Computed properties of YWO4 (I41/a)

YWO4 was modelled from LuWO4 (I41/a) by replacing Lu by Y.

How was it computed?
VASP relaxed the cell in r2SCAN, with PBE PAW potentials (O, Y_sv, W_sv), a 520 eV cutoff, Gaussian smearing of 0.1 eV. A copy was also relaxed with PBEsol (VASP) and the machine-learned potential PET-MAD-S 1.6.

Computing times, on virtual CPUs of a shared Intel Xeon server
Method | k-points | One run
r2SCAN (VASP) | 9×9×9 | not given
r2SCAN (GPAW) | 9×9×9 | 16 min on 8 CPUs
PBEsol (VASP) | 9×9×9 | not given
PET-MAD-S 1.6 | n/a | under 1 s on 1 CPU
One run is the wall time to compute the 12-atom cell from scratch, at fixed geometry with those k-points, plus any analysis of its bands, orbitals and charges, which differs between methods.

A machine-learned potential finds that this structure, once disturbed, distorts and gains at least 45 meV per atom. The density of states is a broadened average over interpolated bands, and can be 20% or more from the value at the Fermi level itself. A review of the runs doubts the density of states, as the average over energy may be far from the value at the Fermi level itself, and can even change the other way.

Where are the atoms?
Tetragonal, I41/a (No. 88, origin choice 1), with a = 5.226 Å, c = 10.966 Å
O 16f (0.245, 0.178, 0.1670)
Y 4a (0, 0, 0)
W 4b (0, 0, 1/2)

What does the calculation predict?
Method | Formation energy (eV/atom) | Volume per atom (Å³) | Bulk modulus (GPa) | Density of states within 0.4 eV of E_F (states/eV per atom)
r2SCAN | −2.900 | 12.48 | n/a | 0.49
PBEsol | −2.720 | 12.17 | n/a | 0.60
PET-MAD-S 1.6 | n/a | 12.55 | 152 | n/a

It has no band gap in r2SCAN, and the states at the Fermi level are mainly W d.

What is known of its stability?
At 0 K, PET-MAD-S 1.6 finds no imaginary vibration at the zone centre.